Relaxed structures: ScAsO4

In ScAsO4, every Sc atom was replaced by Ga, Y or In. Each began in the structure of ScAsO4, and the atoms and the lattice relaxed within its symmetry.

ScAsO4 (P21/c), relaxed in rSCAN (VASP):
{"group": "P2_1/c", "cell": {"a": 5.433, "b": 4.571, "c": 5.328, "beta": 109.76}, "sites": [["As", "2d", 0.5, 0, 0.5], ["O", "4e", 0.1854, 0.1609, 0.383], ["O", "4e", 0.3655, 0.727, 0.6873], ["Sc", "2a", 0, 0, 0]]}

GaAsO4 (P21/c), relaxed in PBEsol (VASP):
{"group": "P2_1/c", "cell": {"a": 5.329, "b": 4.466, "c": 5.303, "beta": 113.43}, "sites": [["As", "2d", 0.5, 0, 0.5], ["Ga", "2a", 0, 0, 0], ["O", "4e", 0.1689, 0.1765, 0.3614], ["O", "4e", 0.3557, 0.7134, 0.6688]]}

GaAsO4 (P21/c), relaxed in rSCAN (VASP):
{"group": "P2_1/c", "cell": {"a": 5.296, "b": 4.446, "c": 5.268, "beta": 113.26}, "sites": [["As", "2d", 0.5, 0, 0.5], ["Ga", "2a", 0, 0, 0], ["O", "4e", 0.1701, 0.1752, 0.3636], ["O", "4e", 0.3578, 0.7126, 0.6689]]}

YAsO4 (P21/c), unstable to distortion according to a learned potential, relaxed in PBEsol (VASP):
{"group": "P2_1/c", "cell": {"a": 5.179, "b": 4.989, "c": 5.175, "beta": 99.44}, "sites": [["As", "2d", 0.5, 0, 0.5], ["O", "4e", 0.193, 0.1427, 0.3976], ["O", "4e", 0.3524, 0.7085, 0.2557], ["Y", "2a", 0, 0, 0]]}

YAsO4 (P21/c), unstable to distortion according to a learned potential, relaxed in rSCAN (VASP):
{"group": "P2_1/c", "cell": {"a": 5.182, "b": 4.971, "c": 5.171, "beta": 99.58}, "sites": [["As", "2d", 0.5, 0, 0.5], ["O", "4e", 0.1948, 0.1405, 0.4004], ["O", "4e", 0.3567, 0.709, 0.2555], ["Y", "2a", 0, 0, 0]]}

InAsO4 (P21/c), relaxed in PBEsol (VASP):
{"group": "P2_1/c", "cell": {"a": 5.49, "b": 4.695, "c": 5.394, "beta": 109.79}, "sites": [["As", "2d", 0.5, 0, 0.5], ["In", "2a", 0, 0, 0], ["O", "4e", 0.181, 0.1487, 0.3886], ["O", "4e", 0.3712, 0.7244, 0.6886]]}

InAsO4 (P21/c), relaxed in rSCAN (VASP):
{"group": "P2_1/c", "cell": {"a": 5.468, "b": 4.669, "c": 5.363, "beta": 109.61}, "sites": [["As", "2d", 0.5, 0, 0.5], ["In", "2a", 0, 0, 0], ["O", "4e", 0.1833, 0.1487, 0.3896], ["O", "4e", 0.3731, 0.7246, 0.689]]}

GaAsO4 (P21/c), held on the lattice of ScAsO4, relaxed in r2SCAN (VASP):
{"group": "P2_1/c", "cell": {"a": 5.442, "b": 4.577, "c": 5.336, "beta": 109.77}, "sites": [["As", "2d", 0.5, 0, 0.5], ["Ga", "2a", 0, 0, 0], ["O", "4e", 0.172, 0.168, 0.3659], ["O", "4e", 0.361, 0.7104, 0.6679]]}

GaAsO4 (P21/c), held on the lattice of ScAsO4, relaxed in PBEsol (VASP):
{"group": "P2_1/c", "cell": {"a": 5.452, "b": 4.576, "c": 5.35, "beta": 109.86}, "sites": [["As", "2d", 0.5, 0, 0.5], ["Ga", "2a", 0, 0, 0], ["O", "4e", 0.1701, 0.1691, 0.3643], ["O", "4e", 0.3594, 0.7093, 0.6673]]}

GaAsO4 (P21/c), held on the lattice of ScAsO4, relaxed in rSCAN (VASP):
{"group": "P2_1/c", "cell": {"a": 5.433, "b": 4.571, "c": 5.328, "beta": 109.76}, "sites": [["As", "2d", 0.5, 0, 0.5], ["Ga", "2a", 0, 0, 0], ["O", "4e", 0.172, 0.1683, 0.3658], ["O", "4e", 0.3608, 0.7103, 0.668]]}
